Relaxed structures from a DFT study of interstitial Si in AlF3 (R-3c)

They can include metastable forms and reference structures, such as a clean host or a free molecule. Learned potentials proposed many of the starting structures, and made any amorphous part.

A periodic cell (Al38F114Si, charge +1, atomic moments summing to 0.5 μB), relaxed in r2SCAN:
153
Lattice="0 0 -12.4844 7.326 9.8692 4.1615 12.21 -1.4099 -4.1615" pbc="T T T"
F 12.602 -0.028 -15.603
Al 12.205 1.306 -14.504
F 6.313 0.33 -13.51
F 11.173 0.275 -13.532
F 13.651 1.044 -13.517
F 8.76 1.068 -13.526
F 11.816 2.723 -13.423
Al 4.876 0.002 -12.474
Al 9.743 -0.016 -12.47
Al 12.21 4.23 -12.432
F 3.428 -0.323 -11.453
F 18.084 8.12 -11.461
F 10.765 -1.078 -11.436
F 8.317 -0.325 -11.443
F 5.311 1.407 -11.432
F 10.18 1.399 -11.447
F 3.486 3.166 -11.449
F 8.33 3.155 -11.44
F 13.233 3.166 -11.425
F 5.891 3.894 -11.43
F 10.779 3.875 -11.423
F 15.676 3.886 -11.447
F 12.62 5.646 -11.422
F 15.655 7.38 -11.447
Al 4.902 2.81 -10.382
Al 9.757 2.808 -10.393
Al 14.667 2.816 -10.393
Al 12.205 7.065 -10.393
Al 17.087 7.05 -10.41
F 2 0.01 -9.369
F 6.9 -0.001 -9.36
F 11.778 -0.008 -9.366
F 3.878 1.745 -9.355
F 8.755 1.738 -9.355
F 13.645 1.745 -9.363
F 11.192 2.466 -9.363
F 4.463 4.232 -9.364
F 9.34 4.228 -9.363
F 14.245 4.231 -9.364
F 6.337 5.962 -9.357
F 11.191 5.993 -9.364
F 16.095 5.975 -9.367
F 8.756 6.722 -9.367
F 13.644 6.716 -9.362
F 16.647 8.449 -9.357
F 11.779 8.468 -9.356
F 6.326 2.482 -9.348
Al 2.455 1.398 -8.305
Al 7.328 1.401 -8.312
Al 12.207 1.395 -8.332
Al 4.911 5.626 -8.309
Al 9.757 5.649 -8.332
Al 14.666 5.645 -8.332
F 3.45 0.334 -7.268
F 8.333 0.309 -7.292
F 13.225 0.336 -7.285
F 1.007 1.08 -7.284
F 5.893 1.076 -7.271
F 10.773 1.054 -7.283
F 2.872 2.816 -7.277
F 7.756 2.808 -7.27
F 12.619 2.813 -7.303
F 5.892 4.545 -7.282
F 10.779 4.584 -7.302
F 15.679 4.573 -7.284
F 8.33 5.297 -7.285
F 13.232 5.293 -7.301
F 5.32 7.04 -7.274
F 10.178 7.062 -7.284
F 15.075 7.056 -7.286
F 8.307 8.789 -7.298
F 13.207 8.798 -7.271
Al 9.766 -0.039 -6.267
Al 7.314 4.23 -6.25
Al 12.21 4.229 -6.293
Al 9.736 8.479 -6.267
Al 14.659 8.469 -6.251
Al 0.005 0.005 -6.249
Al 4.884 0.021 -6.22
F 11.1 3.131 -5.308
F 13.713 3.818 -5.305
F 11.814 5.736 -5.303
F 6.318 -0.333 -5.194
F 11.191 -0.337 -5.208
F 9.303 1.35 -5.201
F 4.455 1.417 -5.186
F 14.249 1.391 -5.202
F 6.318 3.156 -5.198
F 3.884 3.893 -5.194
F 8.731 3.881 -5.203
F 6.906 5.649 -5.208
F 16.674 5.632 -5.208
F 8.764 7.395 -5.208
F 13.647 7.416 -5.205
F 18.546 7.373 -5.218
F 6.32 8.145 -5.218
F 16.092 8.113 -5.208
F 11.17 8.183 -5.201
Al 4.889 2.826 -4.15
Al 9.683 2.755 -4.223
Al 14.748 2.779 -4.222
Al 17.121 7.041 -4.186
Al 7.32 7.077 -4.186
Al 12.199 7.154 -4.222
F 2.887 0.011 -3.119
F 7.754 0 -3.108
F 5.89 1.746 -3.109
F 10.832 1.84 -3.122
F 8.326 2.448 -3.126
F 13.297 2.351 -3.118
F 3.457 2.493 -3.108
F 5.332 4.242 -3.129
F 10.044 4.229 -3.122
Si 12.204 4.228 -3.121
F 14.97 4.231 -3.121
F 8.329 6.018 -3.119
F 13.295 6.11 -3.124
F 10.831 6.618 -3.119
F 5.901 6.739 -3.136
F 15.702 6.698 -3.118
F 17.539 8.439 -3.137
F 7.759 8.476 -3.138
F 12.61 8.486 -3.127
Al 2.447 1.399 -2.088
Al 7.309 1.399 -2.06
Al 4.918 5.657 -2.105
Al 9.682 5.698 -2.019
Al 14.744 5.686 -2.021
F 1.422 0.337 -1.047
F 3.875 1.075 -1.036
F 6.898 2.817 -1.033
F 3.945 4.563 -1.039
F 8.73 4.573 -1.037
F 6.335 5.312 -1.046
F 16.152 5.309 -1.047
F 9.302 7.106 -1.047
F 14.247 7.071 -1.036
F 11.199 8.798 -1.041
F 16.086 8.774 -1.047
F 8.763 9.557 -1.034
F 13.711 4.643 -0.939
F 11.098 5.325 -0.934
Al 7.31 4.224 0.017
Al 19.515 8.44 -0.025
Al 9.767 8.491 0.014
Al 14.656 8.476 0.016
F 7.759 5.637 1.037
F 5.905 7.371 1.022
F 10.775 7.402 1.037
F 8.337 8.136 1.049
F 13.22 8.127 1.045
Al 7.329 7.043 2.074
F 6.88 8.451 3.105

A periodic cell (Al38F114Si, charge +3, atomic moments summing to 0.7 μB), relaxed in r2SCAN:
153
Lattice="0 0 -12.4844 7.326 9.8692 4.1615 12.21 -1.4099 -4.1615" pbc="T T T"
F 12.61 0.048 -15.621
Al 12.169 1.319 -14.473
F 13.662 1.074 -13.55
F 11.825 2.823 -13.561
F 6.293 0.29 -13.472
F 11.165 0.3 -13.491
F 8.737 1.062 -13.493
F 16.137 5.289 -13.489
Al 4.861 -0.01 -12.443
Al 9.728 -0.031 -12.441
Al 12.21 4.229 -12.443
F 15.669 7.383 -11.45
F 10.763 -1.106 -11.437
F 3.422 -0.339 -11.428
F 8.303 -0.331 -11.409
F 5.324 1.381 -11.386
F 10.188 1.388 -11.423
F 8.336 3.159 -11.432
F 13.247 3.176 -11.449
F 5.869 3.881 -11.412
F 10.78 3.858 -11.449
F 15.682 3.898 -11.423
F 12.604 5.654 -11.449
F 18.099 8.16 -11.444
F 3.459 3.059 -11.342
Al 9.76 2.799 -10.389
Al 14.674 2.821 -10.389
Al 12.197 7.066 -10.389
Al 17.118 7.064 -10.416
Al 4.949 2.778 -10.316
F 2.02 0.001 -9.352
F 11.753 -0.038 -9.377
F 13.636 1.742 -9.372
F 9.342 4.238 -9.373
F 16.134 5.968 -9.376
F 13.651 6.708 -9.372
F 8.743 6.758 -9.377
F 6.878 -0.03 -9.307
F 3.911 1.722 -9.299
F 8.77 1.731 -9.334
F 6.371 2.484 -9.31
F 11.206 2.485 -9.325
F 4.48 4.215 -9.331
F 14.223 4.232 -9.326
F 6.339 5.966 -9.348
F 11.201 5.971 -9.326
F 16.651 8.445 -9.349
F 11.767 8.458 -9.335
Al 12.211 1.33 -8.371
Al 9.699 5.678 -8.371
Al 14.72 5.679 -8.371
Al 2.458 1.397 -8.29
Al 7.347 1.393 -8.281
Al 4.932 5.618 -8.279
F 3.472 0.32 -7.25
F 8.351 0.311 -7.267
F 13.232 0.339 -7.276
F 1.004 1.067 -7.288
F 10.803 1.072 -7.262
F 2.864 2.818 -7.27
F 12.708 2.769 -7.275
F 10.697 4.527 -7.276
F 15.647 4.589 -7.262
F 8.331 5.288 -7.275
F 13.224 5.389 -7.276
F 10.18 7.025 -7.262
F 5.345 7.052 -7.274
F 15.067 7.058 -7.274
F 8.306 8.809 -7.291
F 5.91 1.097 -7.225
F 7.794 2.797 -7.23
F 5.903 4.534 -7.247
F 13.179 8.769 -7.231
Al 12.21 4.228 -6.583
Al 9.779 -0.053 -6.263
Al 9.718 8.475 -6.264
Al 4.887 0.076 -6.154
Al 7.329 4.212 -6.229
Al 14.637 8.466 -6.229
F 11.198 -0.321 -5.206
F 9.359 1.389 -5.208
F 14.225 1.486 -5.189
F 3.884 3.909 -5.173
F 8.828 3.857 -5.188
F 6.951 5.619 -5.178
F 16.657 5.628 -5.206
F 13.579 7.345 -5.188
F 8.776 7.381 -5.205
F 18.525 7.356 -5.215
F 6.345 8.135 -5.215
F 11.176 8.119 -5.208
F 16.043 8.09 -5.178
F 6.321 -0.295 -5.138
F 4.431 1.454 -5.149
F 6.355 3.151 -5.144
F 11.384 3.197 -5.05
F 13.517 4.031 -5.048
F 11.727 5.461 -5.049
Al 12.192 -1.408 -4.179
Al 17.101 7.032 -4.179
Al 7.338 7.063 -4.179
Al 9.56 2.688 -4.095
Al 14.869 2.704 -4.094
Al 4.888 2.845 -4.119
Al 12.201 7.295 -4.095
Si 12.209 4.232 -3.843
F 13.174 2.551 -3.215
F 10.279 4.234 -3.217
F 13.178 5.898 -3.217
F 2.89 0.024 -3.085
F 7.754 0.026 -3.089
F 5.862 1.747 -3.064
F 10.757 1.8 -3.098
F 3.448 2.529 -3.069
F 15.041 4.185 -3.097
F 5.322 4.254 -3.104
F 8.39 5.973 -3.136
F 5.92 6.729 -3.129
F 10.832 6.703 -3.098
F 15.63 6.664 -3.136
F 7.787 8.442 -3.12
F 17.521 8.426 -3.128
F 8.247 2.525 -3.019
F 12.716 8.513 -3.018
Al 2.457 1.419 -2.068
Al 4.923 5.674 -2.102
Al 7.328 9.841 -2.092
Al 7.259 1.374 -1.993
Al 14.752 5.647 -1.987
Al 9.71 5.721 -1.987
F 8.752 4.548 -1.066
F 13.621 4.599 -1.076
F 11.184 5.266 -1.077
F 14.216 7.064 -1.066
F 1.427 0.389 -1.016
F 3.862 1.107 -0.983
F 6.862 2.801 -0.977
F 3.885 4.591 -1.045
F 6.318 5.298 -1.028
F 9.329 7.1 -1.006
F 11.204 8.821 -1.008
F 16.082 8.797 -1.028
F 8.758 9.556 -1.025
Al 7.307 4.221 0.033
Al 9.763 8.51 0.044
Al 14.655 8.479 0.033
F 7.749 5.646 1.034
F 5.861 7.363 1.04
F 8.314 8.15 1.047
F 10.761 7.401 1.062
F 13.221 8.119 1.053
Al 7.301 7.061 2.068
F 6.876 8.476 3.106

A periodic cell (Al38F114Si, charge +2), relaxed in r2SCAN:
153
Lattice="0 0 -12.4844 7.326 9.8692 4.1615 12.21 -1.4099 -4.1615" pbc="T T T"
F 12.605 -0.024 -15.617
Al 12.201 1.296 -14.515
F 11.847 2.82 -13.58
F 6.303 0.312 -13.508
F 11.169 0.308 -13.518
F 8.749 1.07 -13.526
F 13.652 1.052 -13.531
F 16.125 5.289 -13.521
Al 4.868 -0.003 -12.475
Al 9.734 -0.017 -12.471
Al 12.21 4.231 -12.447
F 10.764 -1.081 -11.451
F 3.426 -0.329 -11.454
F 10.187 1.403 -11.454
F 13.243 3.169 -11.467
F 10.775 3.866 -11.467
F 15.671 3.892 -11.455
F 12.613 5.656 -11.467
F 15.659 7.385 -11.458
F 18.085 8.132 -11.476
F 8.309 -0.32 -11.444
F 5.317 1.395 -11.426
F 3.491 3.121 -11.43
F 8.332 3.158 -11.444
F 5.883 3.89 -11.436
Al 4.926 2.796 -10.368
Al 9.758 2.803 -10.403
Al 14.673 2.82 -10.404
Al 12.201 7.069 -10.404
Al 17.097 7.056 -10.428
F 2.013 0.003 -9.374
F 6.892 -0.012 -9.351
F 11.774 -0.015 -9.382
F 8.766 1.732 -9.359
F 13.64 1.76 -9.373
F 11.203 2.48 -9.365
F 4.468 4.222 -9.365
F 9.355 4.229 -9.374
F 14.231 4.234 -9.366
F 6.329 5.968 -9.372
F 11.199 5.979 -9.365
F 16.108 5.975 -9.383
F 8.752 6.732 -9.383
F 13.638 6.705 -9.375
F 11.768 8.463 -9.36
F 16.655 8.455 -9.372
F 3.888 1.739 -9.348
F 6.347 2.483 -9.348
Al 12.208 1.375 -8.357
Al 9.738 5.661 -8.358
Al 14.687 5.657 -8.359
Al 2.458 1.397 -8.309
Al 7.337 1.398 -8.314
Al 4.915 5.62 -8.312
F 3.457 0.331 -7.273
F 8.342 0.312 -7.292
F 13.229 0.342 -7.296
F 1.007 1.077 -7.296
F 5.902 1.089 -7.265
F 10.785 1.069 -7.287
F 2.868 2.818 -7.283
F 7.77 2.805 -7.273
F 12.635 2.795 -7.275
F 5.891 4.538 -7.283
F 10.752 4.58 -7.276
F 15.662 4.578 -7.287
F 8.332 5.293 -7.298
F 13.243 5.318 -7.279
F 5.322 7.044 -7.291
F 10.184 7.046 -7.288
F 15.071 7.058 -7.298
F 8.306 8.787 -7.314
F 13.196 8.787 -7.273
Al 12.21 4.235 -6.389
Al 9.777 -0.044 -6.282
Al 7.315 4.223 -6.26
Al 9.726 8.475 -6.281
Al 14.651 8.472 -6.259
Al 4.885 0.048 -6.207
F 6.32 -0.32 -5.188
F 11.199 -0.332 -5.222
F 4.446 1.436 -5.187
F 9.347 1.376 -5.229
F 14.246 1.431 -5.23
F 6.334 3.156 -5.189
F 3.887 3.907 -5.199
F 8.768 3.868 -5.231
F 6.924 5.638 -5.213
F 16.669 5.635 -5.222
F 8.765 7.389 -5.222
F 13.619 7.393 -5.23
F 18.543 7.366 -5.238
F 6.329 8.146 -5.239
F 11.171 8.137 -5.228
F 16.074 8.104 -5.213
F 11.226 3.234 -5.109
F 13.567 3.875 -5.113
F 11.839 5.586 -5.119
Al 9.623 2.735 -4.183
Al 14.799 2.741 -4.185
Al 4.889 2.836 -4.153
Al 17.124 7.044 -4.202
Al 7.318 7.079 -4.202
Al 12.209 7.212 -4.183
Si 12.208 4.216 -3.396
F 13.274 2.37 -3.158
F 10.062 4.234 -3.155
F 13.291 6.088 -3.156
F 5.898 6.744 -3.153
F 17.545 8.441 -3.154
F 7.767 8.472 -3.153
F 2.894 0.015 -3.121
F 7.754 0.01 -3.112
F 5.874 1.747 -3.102
F 10.806 1.827 -3.127
F 3.454 2.509 -3.112
F 8.28 2.465 -3.108
F 5.328 4.249 -3.131
F 14.993 4.215 -3.129
F 8.328 6.016 -3.132
F 10.83 6.646 -3.129
F 15.7 6.7 -3.133
F 12.645 8.514 -3.109
Al 2.455 1.406 -2.098
Al 4.92 5.67 -2.12
Al 7.331 9.865 -2.104
Al 7.283 1.386 -2.045
Al 9.676 5.704 -2.033
Al 14.752 5.69 -2.035
F 1.424 0.36 -1.051
F 3.906 4.587 -1.068
F 13.613 4.62 -1.095
F 11.17 5.25 -1.094
F 6.323 5.306 -1.051
F 16.087 8.792 -1.051
F 3.87 1.088 -1.027
F 6.887 2.814 -1.025
F 8.736 4.572 -1.046
F 9.336 7.093 -1.035
F 14.243 7.069 -1.046
F 11.205 8.808 -1.041
F 8.763 9.549 -1.049
Al 7.307 4.224 0.013
Al 19.516 8.438 -0.041
Al 9.771 8.498 0.012
Al 14.657 8.481 0.012
F 7.755 5.639 1.028
F 5.896 7.368 1.008
F 10.774 7.397 1.03
F 8.335 8.138 1.033
F 13.221 8.126 1.039
Al 7.321 7.049 2.057
F 6.876 8.458 3.085

A periodic cell (Al38F114Si, charge +2), relaxed in r2SCAN:
153
Lattice="0 0 -12.4844 7.326 9.8692 4.1615 12.21 -1.4099 -4.1615" pbc="T T T"
F 12.643 -0.008 -15.63
Al 12.217 1.387 -14.595
F 6.319 0.342 -13.528
F 11.207 0.333 -13.549
F 8.763 1.097 -13.532
F 13.647 1.073 -13.539
F 11.814 2.794 -13.529
F 16.124 5.268 -13.513
Al 4.89 0.012 -12.479
Al 9.776 0.014 -12.51
Al 12.23 4.132 -12.445
F 10.772 -1.071 -11.469
F 8.346 -0.311 -11.464
F 10.209 1.421 -11.47
F 12.579 5.642 -11.487
F 18.095 8.124 -11.455
F 3.462 -0.36 -11.442
F 5.304 1.415 -11.441
F 3.439 3.147 -11.437
F 13.254 3.132 -11.433
F 8.326 3.16 -11.427
F 5.856 3.912 -11.414
F 10.782 3.881 -11.448
F 15.661 3.886 -11.428
F 15.674 7.39 -11.437
Al 12.186 -1.404 -10.434
Al 4.873 2.813 -10.391
Al 9.778 2.811 -10.407
Al 14.684 2.805 -10.374
Al 12.219 7.043 -10.363
Al 17.108 7.051 -10.397
F 2.029 -0.005 -9.363
F 6.916 -0.001 -9.362
F 11.792 -0.006 -9.382
F 3.883 1.732 -9.356
F 8.801 1.724 -9.379
F 13.67 1.726 -9.363
F 6.336 2.48 -9.378
F 11.228 2.48 -9.386
F 9.358 4.219 -9.364
F 14.233 4.223 -9.357
F 11.179 5.99 -9.382
F 16.094 5.983 -9.358
F 8.748 6.705 -9.36
F 13.653 6.691 -9.38
F 11.807 8.468 -9.384
F 16.664 8.472 -9.38
F 4.446 4.206 -9.33
F 6.318 5.927 -9.331
Al 7.381 1.431 -8.361
Al 2.432 1.425 -8.342
Al 12.224 1.401 -8.343
Al 4.899 5.601 -8.279
Al 9.755 5.63 -8.317
Al 14.669 5.629 -8.316
F 3.48 0.349 -7.299
F 8.341 0.338 -7.293
F 13.226 0.323 -7.299
F 1.027 1.06 -7.284
F 5.933 1.11 -7.317
F 10.788 1.08 -7.306
F 2.885 2.808 -7.272
F 7.772 2.821 -7.29
F 12.659 2.803 -7.3
F 5.888 4.53 -7.251
F 10.791 4.569 -7.293
F 15.67 4.564 -7.276
F 8.331 5.298 -7.278
F 13.226 5.304 -7.274
F 5.309 7.036 -7.267
F 10.194 7.041 -7.273
F 15.074 7.056 -7.291
F 8.323 8.791 -7.291
F 13.227 8.801 -7.281
Al 9.793 0.014 -6.272
Al 4.907 0.192 -6.28
Al 12.221 4.189 -6.272
Al 9.742 8.462 -6.262
Al 14.691 8.488 -6.275
Al 7.335 4.221 -6.234
F 6.256 -0.394 -5.21
F 11.207 -0.339 -5.222
F 9.339 1.406 -5.219
F 14.202 1.401 -5.205
F 4.451 1.455 -5.178
F 6.331 3.147 -5.183
F 11.201 3.148 -5.217
F 3.901 3.91 -5.175
F 8.765 3.891 -5.203
F 13.637 3.89 -5.196
F 6.907 5.641 -5.2
F 11.773 5.607 -5.195
F 16.667 5.646 -5.202
F 8.767 7.388 -5.19
F 13.676 7.407 -5.202
F 18.541 7.379 -5.212
F 6.327 8.148 -5.208
F 11.187 8.119 -5.174
F 16.1 8.125 -5.216
Al 12.239 7.026 -4.301
Al 9.764 2.797 -4.186
Al 14.649 2.789 -4.178
Al 7.3 7.069 -4.184
Al 17.114 7.053 -4.178
Al 4.903 2.865 -4.115
F 10.177 4.242 -3.158
F 2.859 0.007 -3.133
F 7.75 0.039 -3.117
F 5.897 1.753 -3.114
F 10.778 1.758 -3.129
F 3.461 2.486 -3.103
F 8.336 2.501 -3.115
F 13.217 2.485 -3.127
F 5.343 4.248 -3.092
F 15.077 4.204 -3.133
F 8.321 5.998 -3.13
F 13.224 6.04 -3.084
F 5.896 6.721 -3.116
F 15.668 6.697 -3.148
F 7.757 8.457 -3.125
F 17.518 8.455 -3.129
F 10.865 6.706 -2.996
F 12.578 8.407 -3.014
Al 2.433 1.419 -2.071
Al 7.322 1.445 -2.056
Al 9.633 5.532 -2.089
Al 14.77 5.582 -2.1
Al 4.886 5.651 -2.066
Si 12.106 7.157 -1.296
F 1.425 0.314 -1.063
F 13.608 4.647 -1.051
F 11.118 5.173 -1.059
F 14.378 7.068 -1.071
F 11.142 8.859 -1.089
F 3.862 1.06 -1.039
F 6.864 2.825 -1.013
F 8.7 4.525 -1.023
F 3.87 4.563 -1.041
F 6.311 5.316 -1.013
F 9.432 7.03 -1.029
F 16.098 8.836 -1.046
F 8.738 9.512 -1.048
Al 7.274 4.218 0.048
Al 14.743 8.51 0.041
Al 19.527 8.452 -0.015
Al 9.628 8.496 0.08
F 10.799 7.438 0.988
F 13.236 8.079 0.983
F 7.739 5.638 1.053
F 5.87 7.372 1.056
F 8.265 8.111 1.073
Al 7.279 7.013 2.125
F 6.871 8.437 3.137

A periodic cell (Al38F114Si, charge +4), relaxed in r2SCAN:
153
Lattice="0 0 -12.4844 7.326 9.8692 4.1615 12.21 -1.4099 -4.1615" pbc="T T T"
Al 12.222 -1.349 -16.598
F 12.607 0.056 -15.577
Al 12.223 1.444 -14.536
F 6.377 0.295 -13.514
F 11.175 0.386 -13.476
F 13.626 1.082 -13.497
F 11.739 2.846 -13.531
F 8.852 1.388 -13.293
Al 12.219 4.257 -12.501
Al 4.808 0 -12.432
Al 9.913 -0.102 -12.337
F 8.371 3.032 -11.611
F 8.353 -0.279 -11.498
F 13.167 3.164 -11.46
F 10.741 3.866 -11.476
F 15.609 3.946 -11.463
F 12.614 5.678 -11.485
F 15.674 7.384 -11.476
F 10.799 -1.203 -11.353
F 3.392 -0.302 -11.437
F 5.28 1.447 -11.446
F 3.408 3.143 -11.391
F 18.1 8.171 -11.433
F 10.281 1.36 -11.323
F 5.71 4.035 -11.329
Al 14.6 2.854 -10.441
Al 12.226 7.074 -10.402
Al 17.115 7.081 -10.413
Al 4.787 2.765 -10.299
Al 9.914 2.81 -10.283
F 6.936 0.038 -9.408
F 13.677 1.74 -9.363
F 8.757 1.826 -9.381
F 6.305 2.497 -9.386
F 9.385 4.268 -9.4
F 14.179 4.286 -9.419
F 6.329 6.014 -9.43
F 16.112 6.017 -9.377
F 13.682 6.789 -9.418
F 11.793 8.494 -9.368
F 16.682 8.56 -9.377
F 1.967 -0.008 -9.342
F 11.817 -0.025 -9.323
F 3.845 1.678 -9.315
F 11.3 2.519 -9.286
F 4.433 4.218 -9.29
F 11.266 5.983 -9.329
F 8.888 6.768 -9.229
Al 14.647 5.692 -8.395
Al 2.401 1.384 -8.279
Al 7.325 1.419 -8.326
Al 12.286 1.391 -8.28
Al 4.849 5.662 -8.28
Al 9.878 5.616 -8.241
F 3.421 0.283 -7.286
F 8.384 0.361 -7.308
F 5.899 1.057 -7.308
F 10.812 1.088 -7.259
F 2.838 2.828 -7.284
F 7.733 2.816 -7.27
F 12.763 2.82 -7.278
F 10.852 4.503 -7.268
F 5.916 4.619 -7.287
F 15.591 4.552 -7.343
F 13.238 5.382 -7.332
F 5.332 7.083 -7.309
F 15.101 7.094 -7.328
F 8.32 8.793 -7.272
F 13.207 8.839 -7.296
F 13.216 0.292 -7.242
F 0.977 1.05 -7.249
F 8.416 5.247 -7.249
F 10.247 7.036 -7.212
Al 4.877 -0.008 -6.281
Al 9.796 -0.006 -6.258
Al 12.35 4.263 -6.29
Al 14.647 8.498 -6.296
Al 7.325 4.223 -6.241
Al 9.761 8.463 -6.21
F 4.389 1.452 -5.321
F 3.853 4.015 -5.26
F 16.682 5.656 -5.257
F 16.113 8.211 -5.28
F 6.328 -0.314 -5.187
F 11.207 -0.316 -5.191
F 14.293 1.428 -5.209
F 11.385 3.132 -5.243
F 6.283 3.166 -5.185
F 13.765 3.935 -5.226
F 6.956 5.63 -5.195
F 11.844 5.64 -5.23
F 8.789 7.373 -5.164
F 13.707 7.407 -5.239
F 6.335 8.156 -5.202
F 11.248 8.168 -5.225
F 9.356 1.409 -5.136
F 8.734 3.795 -5.123
F 18.564 7.331 -5.122
Al 4.742 2.87 -4.295
Al 9.98 2.854 -4.315
Al 14.656 2.809 -4.152
Al 7.336 7.061 -4.176
Al 12.277 7.085 -4.228
Al 17.018 7.142 -4.249
F 5.636 1.634 -3.27
F 7.907 -0.045 -3.225
F 3.374 2.507 -3.195
F 10.159 4.23 -3.171
F 13.242 5.96 -3.178
F 5.862 6.686 -3.198
F 15.674 6.697 -3.175
F 10.818 6.782 -3.198
F 2.893 -0.012 -3.099
F 10.687 1.809 -3.061
F 13.187 2.515 -3.14
F 5.267 4.171 -3.116
F 15.151 4.206 -3.116
F 8.332 5.951 -3.067
F 7.762 8.407 -3.063
F 17.545 8.409 -3.118
F 12.69 8.455 -3.132
F 8.023 2.497 -2.543
Al 6.931 1.051 -2.432
Al 4.802 5.653 -2.228
Al 9.866 5.75 -2.202
Al 2.454 1.407 -2.082
Al 14.646 5.613 -2.119
Al 7.382 9.826 -2.01
F 3.941 1.094 -1.081
F 8.831 4.286 -1.095
F 13.636 4.554 -1.075
F 11.167 5.28 -1.091
F 16.107 5.303 -1.085
F 6.326 5.407 -1.114
F 14.192 7.008 -1.096
F 16.09 8.76 -1.114
F 1.458 0.36 -0.992
F 3.99 4.622 -0.962
F 9.353 6.978 -1.003
F 11.236 8.775 -1.035
F 8.804 9.492 -1.009
F 6.622 2.779 -0.786
Si 8.201 2.877 -0.738
Al 14.672 8.365 -0.105
Al 9.817 8.453 0.014
Al 6.161 5.525 0.562
F 5.816 7.177 0.975
F 13.259 8.194 1.033
F 7.764 5.738 1.131
F 10.776 7.385 1.07
F 8.334 8.136 1.081
Al 7.532 7.168 2.312
F 6.865 8.519 3.141

A periodic cell (Al38F114Si, charge +4), relaxed in r2SCAN:
153
Lattice="0 0 -12.4844 7.326 9.8692 4.1615 12.21 -1.4099 -4.1615" pbc="T T T"
F 12.629 -0.06 -15.577
Al 12.146 1.406 -14.648
F 6.491 0.315 -13.562
F 11.772 2.837 -13.567
F 11.256 0.339 -13.489
F 8.869 1.106 -13.53
F 16.155 5.275 -13.502
F 13.574 1.148 -13.418
Al 5.095 0.029 -12.619
Al 12.154 4.311 -12.573
Al 9.772 -0.029 -12.478
Al 13.511 1.29 -11.703
F 5.303 1.409 -11.479
F 13.2 3.01 -11.538
F 8.37 3.136 -11.5
F 10.809 3.872 -11.487
F 5.957 3.964 -11.519
F 18.042 8.156 -11.493
F 10.743 -1.11 -11.401
F 8.316 -0.305 -11.447
F 10.29 1.376 -11.443
F 3.475 3.127 -11.395
F 15.708 3.977 -11.407
F 12.663 5.593 -11.442
F 15.676 7.318 -11.411
F 3.226 -0.284 -10.912
Al 5.002 2.938 -10.521
Al 9.77 2.792 -10.448
Al 12.247 7.041 -10.414
Al 17.121 7.037 -10.401
Al 14.924 2.985 -10.222
F 13.63 1.716 -9.645
F 6.855 0.018 -9.37
F 3.929 1.514 -9.424
F 8.762 1.728 -9.399
F 6.294 2.461 -9.403
F 11.235 2.467 -9.417
F 9.339 4.185 -9.41
F 6.381 5.94 -9.372
F 11.211 5.959 -9.418
F 8.775 6.729 -9.354
F 13.664 6.71 -9.354
F 16.705 8.445 -9.354
F 11.767 -0.022 -9.318
F 4.489 4.177 -9.337
F 14.201 4.253 -9.325
F 16.124 5.96 -9.329
F 11.813 8.456 -9.295
F 1.773 -0.158 -9.216
Si 3.353 0.077 -9.1
Al 9.786 5.56 -8.413
Al 7.343 1.423 -8.341
Al 12.15 1.409 -8.289
Al 4.972 5.648 -8.325
Al 14.684 5.691 -8.273
F 3.468 0.221 -7.49
F 12.675 2.844 -7.361
F 10.305 7.034 -7.363
F 8.114 8.7 -7.429
F 8.284 0.326 -7.294
F 13.278 0.408 -7.339
F 5.851 1.034 -7.325
F 10.724 1.108 -7.301
F 7.734 2.83 -7.315
F 5.901 4.553 -7.262
F 10.807 4.58 -7.312
F 15.662 4.554 -7.269
F 8.371 5.338 -7.3
F 13.243 5.337 -7.263
F 5.388 7.048 -7.274
F 15.071 7.099 -7.26
F 0.872 1.12 -7.192
F 2.973 2.971 -7.226
F 13.15 8.845 -7.225
Al 9.387 8.161 -6.521
Al 9.714 0.015 -6.265
Al 12.241 4.249 -6.261
Al 7.352 4.235 -6.245
Al 19.448 8.368 -6.154
Al 14.676 8.484 -6.215
Al 5.042 -0.016 -6.123
F 11.181 -0.225 -5.25
F 4.505 1.442 -5.243
F 9.304 1.447 -5.245
F 14.277 1.395 -5.192
F 6.381 3.149 -5.173
F 11.233 3.176 -5.244
F 8.803 3.946 -5.249
F 13.65 3.891 -5.191
F 6.896 5.645 -5.208
F 16.627 5.624 -5.178
F 11.813 5.725 -5.216
F 8.805 7.277 -5.2
F 18.5 7.307 -5.154
F 13.626 7.427 -5.157
F 6.39 8.135 -5.231
F 16.075 8.127 -5.17
F 6.422 -0.314 -5.123
F 3.993 3.938 -5.046
F 11.306 8.441 -5.007
Al 12.08 -1.358 -4.277
Al 14.669 2.818 -4.157
Al 9.786 2.855 -4.227
Al 5.006 2.785 -4.076
Al 7.259 7.018 -4.117
Al 17.058 7.017 -4.116
Al 12.362 6.935 -4.02
F 10.759 1.739 -3.182
F 8.382 2.541 -3.156
F 10.24 4.271 -3.18
F 10.797 6.769 -3.19
F 2.859 -0.004 -3.111
F 7.889 -0.017 -3.107
F 5.985 1.67 -3.115
F 3.55 2.418 -3.077
F 13.243 2.427 -3.12
F 15.103 4.181 -3.067
F 8.327 5.988 -3.13
F 5.842 6.73 -3.114
F 15.633 6.691 -3.089
F 7.737 8.46 -3.127
F 17.498 8.462 -3.121
F 5.375 4.202 -3.043
F 13.251 5.846 -3.03
F 12.712 8.411 -3.015
Al 2.45 1.4 -2.076
Al 7.472 1.431 -2.12
Al 9.779 5.668 -2.138
Al 4.888 5.633 -2.042
Al 14.719 5.594 -2.009
F 6.969 2.821 -1.073
F 8.844 4.574 -1.078
F 6.376 5.345 -1.062
F 11.245 5.384 -1.123
F 9.391 7.077 -1.087
F 11.195 8.878 -1.075
F 8.745 9.53 -1.056
F 1.389 0.354 -1.046
F 3.906 4.547 -0.999
F 13.693 4.514 -0.972
F 14.259 7.02 -0.997
F 16.123 8.77 -1.036
F 3.846 0.971 -0.945
Al 7.411 4.263 -0.069
Al 9.776 8.461 -0.005
Al 14.736 8.427 0.051
F 7.824 5.639 1.02
F 5.872 7.332 1.043
F 10.839 7.415 1.014
F 8.351 8.11 1.017
F 13.268 8.132 1.074
Al 7.336 7.043 2.043
F 6.84 8.494 3.019
